Relaxed structures: Rb2IrF6

One point defect at a time was put into Rb2IrF6: Rb vacancy; Ir vacancy; F interstitial. The perfect cell has 36 atoms. Its lattice was held, and the atoms relaxed.

Rb2IrF6 (Fm-3m), spin-polarized, relaxed in r2SCAN (VASP):
{"group": "Fm-3m", "cell": {"a": 8.551}, "sites": [["F", "24e", 0, 0, 0.2288], ["Ir", "4a", 0, 0, 0], ["Rb", "8c", 0.25, 0.25, 0.25]]}

Rb2IrF6 (Fm-3m), spin-polarized, relaxed in PBEsol (Quantum ESPRESSO):
{"group": "Fm-3m", "cell": {"a": 8.59}, "sites": [["F", "24e", 0, 0, 0.2266], ["Ir", "4a", 0, 0, 0], ["Rb", "8c", 0.25, 0.25, 0.25]]}

A neutral Rb vacancy in Rb2IrF6 (Fm-3m), 36-atom cell, spin-polarized, relaxed in r2SCAN (VASP):
{"group": "P-43m", "cell": {"a": 8.551}, "sites": [["F", "12i", 0.0263, 0.2578, 0.7422], ["F", "12i", 0.2521, 0.2521, 0.5194], ["Ir", "4e", 0.2525, 0.2525, 0.7475], ["Rb", "1b", 0.5, 0.5, 0.5], ["Rb", "3c", 0, 0.5, 0.5], ["Rb", "3d", 0, 0, 0.5]]}

A neutral Rb vacancy in Rb2IrF6 (Fm-3m), 36-atom cell, spin-polarized, relaxed in PBEsol (Quantum ESPRESSO):
{"group": "P-43m", "cell": {"a": 8.59}, "sites": [["F", "12i", 0.03, 0.2595, 0.7405], ["F", "12i", 0.2534, 0.2534, 0.52], ["Ir", "4e", 0.2542, 0.2542, 0.7458], ["Rb", "1b", 0.5, 0.5, 0.5], ["Rb", "3c", 0, 0.5, 0.5], ["Rb", "3d", 0, 0, 0.5]]}
